Relaxed structures: PdNi4In

In PdNi4In, one In atom in 4 was replaced by Al, Ga or Pb. All runs used one cell of 24 atoms, in which the atoms and the lattice relaxed.

PdNi4In (F-43m), relaxed in r2SCAN+SOC:
{"group": "F-43m", "cell": {"a": 6.713}, "sites": [["In", "4d", 0.25, 0.25, 0.75], ["Ni", "16e", 0.1254, 0.1254, 0.3746], ["Pd", "4a", 0, 0, 0]]}

Al substituting for In in PdNi4In (F-43m), 1 in 4, relaxed in r2SCAN:
{"group": "P-43m", "cell": {"a": 6.68}, "sites": [["Al", "1b", 0.5, 0.5, 0.5], ["In", "3d", 0, 0, 0.5], ["Ni", "4e", 0.125, 0.125, 0.125], ["Ni", "12i", 0.1282, 0.3771, 0.3771], ["Pd", "4e", 0.2544, 0.2544, 0.7456]]}

Al substituting for In in PdNi4In (F-43m), 1 in 4, relaxed in PBEsol:
{"group": "P-43m", "cell": {"a": 6.658}, "sites": [["Al", "1b", 0.5, 0.5, 0.5], ["In", "3d", 0, 0, 0.5], ["Ni", "4e", 0.125, 0.125, 0.125], ["Ni", "12i", 0.128, 0.377, 0.377], ["Pd", "4e", 0.2543, 0.2543, 0.7457]]}

Al substituting for In in PdNi4In (F-43m), 1 in 4, relaxed in r2SCAN+SOC:
{"group": "P-43m", "cell": {"a": 6.678}, "sites": [["Al", "1b", 0.5, 0.5, 0.5], ["In", "3d", 0, 0, 0.5], ["Ni", "4e", 0.125, 0.125, 0.125], ["Ni", "12i", 0.1281, 0.3771, 0.3771], ["Pd", "4e", 0.2544, 0.2544, 0.7456]]}

Ga substituting for In in PdNi4In (F-43m), 1 in 4, relaxed in r2SCAN:
{"group": "P-43m", "cell": {"a": 6.682}, "sites": [["Ga", "1b", 0.5, 0.5, 0.5], ["In", "3d", 0, 0, 0.5], ["Ni", "4e", 0.125, 0.125, 0.125], ["Ni", "12i", 0.1283, 0.3772, 0.3772], ["Pd", "4e", 0.2524, 0.2524, 0.7476]]}

Ga substituting for In in PdNi4In (F-43m), 1 in 4, relaxed in PBEsol:
{"group": "P-43m", "cell": {"a": 6.66}, "sites": [["Ga", "1b", 0.5, 0.5, 0.5], ["In", "3d", 0, 0, 0.5], ["Ni", "4e", 0.125, 0.125, 0.125], ["Ni", "12i", 0.1282, 0.3771, 0.3771], ["Pd", "4e", 0.2525, 0.2525, 0.7475]]}

Ga substituting for In in PdNi4In (F-43m), 1 in 4, relaxed in r2SCAN+SOC:
{"group": "P-43m", "cell": {"a": 6.681}, "sites": [["Ga", "1b", 0.5, 0.5, 0.5], ["In", "3d", 0, 0, 0.5], ["Ni", "4e", 0.125, 0.125, 0.125], ["Ni", "12i", 0.1283, 0.3772, 0.3772], ["Pd", "4e", 0.2524, 0.2524, 0.7476]]}

Pb substituting for In in PdNi4In (F-43m), 1 in 4, relaxed in r2SCAN:
{"group": "P-43m", "cell": {"a": 6.736}, "sites": [["In", "3d", 0, 0, 0.5], ["Ni", "4e", 0.1244, 0.1244, 0.1244], ["Ni", "12i", 0.1236, 0.3748, 0.3748], ["Pb", "1b", 0.5, 0.5, 0.5], ["Pd", "4e", 0.2456, 0.2456, 0.7544]]}

Pb substituting for In in PdNi4In (F-43m), 1 in 4, relaxed in PBEsol:
{"group": "P-43m", "cell": {"a": 6.711}, "sites": [["In", "3d", 0, 0, 0.5], ["Ni", "4e", 0.1244, 0.1244, 0.1244], ["Ni", "12i", 0.1237, 0.3749, 0.3749], ["Pb", "1b", 0.5, 0.5, 0.5], ["Pd", "4e", 0.2458, 0.2458, 0.7542]]}

Pb substituting for In in PdNi4In (F-43m), 1 in 4, relaxed in r2SCAN+SOC:
{"group": "P-43m", "cell": {"a": 6.734}, "sites": [["In", "3d", 0, 0, 0.5], ["Ni", "4e", 0.1244, 0.1244, 0.1244], ["Ni", "12i", 0.1239, 0.375, 0.375], ["Pb", "1b", 0.5, 0.5, 0.5], ["Pd", "4e", 0.2455, 0.2455, 0.7545]]}
